Crystal record: Ca2Br7Cl (P1)

Ca2Br7Cl was built from SrCl4 (P-1) by replacing Sr by Ca, then replacing 87.5% of the Cl by Br in an ordered pattern.

Method
We optimised the atoms and lattice with plane-wave r2SCAN in our DFT code. We then ran the hybrid HSE06 (Quantum ESPRESSO) on the result.

Computing times, on virtual CPUs of a shared AMD EPYC server
Method | k-points | One run
r2SCAN (our DFT code) | 6×4×4 | 2.6 min on 1 CPU
r2SCAN+D4 (our DFT code) | 6×4×4 | 77 s on 1 CPU
TASK (GPAW) | 6×4×4 | not given
PBE0 (Quantum ESPRESSO) | 3×2×2 | not given
HSE06 (Quantum ESPRESSO) | 3×2×2 | not given
One run is the wall time to compute the 10-atom cell from scratch, at fixed geometry with those k-points, plus any analysis of its bands, orbitals and charges, which differs between methods.

The HSE06 k-mesh misses a band edge, which was reached by a step of 0.09 eV along the r2SCAN bands. The formation energy's elemental references include the Br2 molecule.

Structure
{"space_group": "P1 (No. 1)", "abc_angstrom": [5.561, 7.943, 8.001], "angles": [105.07, 96.4, 109.93], "sites": [["Br", "1a", 0.2166, 0.0092, 0.8345], ["Br", "1a", 0.7863, 0.9945, 0.1665], ["Br", "1a", 0.2599, 0.5433, 0.8665], ["Br", "1a", 0.775, 0.4784, 0.1505], ["Br", "1a", 0.2694, 0.1641, 0.4016], ["Cl", "1a", 0.6908, 0.8161, 0.5899], ["Br", "1a", 0.2818, 0.6709, 0.4124], ["Br", "1a", 0.709, 0.322, 0.593], ["Ca", "1a", 0.1832, 0.3119, 0.1008], ["Ca", "1a", 0.828, 0.6896, 0.8844]]}

Stability
At 0 K, r2SCAN finds no imaginary vibration at the zone centre. Its r2SCAN energy of mixing from CaCl4 and CaBr4 in the P-1 structure is +26 meV/atom.

Properties
Property | r2SCAN | HSE06
Band gap (eV) | 2.17 | 2.91
Formation energy (eV/atom) | −1.503 | n/a
Volume per atom (Å³) | 31.29 | n/a
Mean static permittivity | 13.3 | n/a

In r2SCAN the gap is direct; the valence edge is mainly Br p; the conduction edge is mainly Br p and Cl p.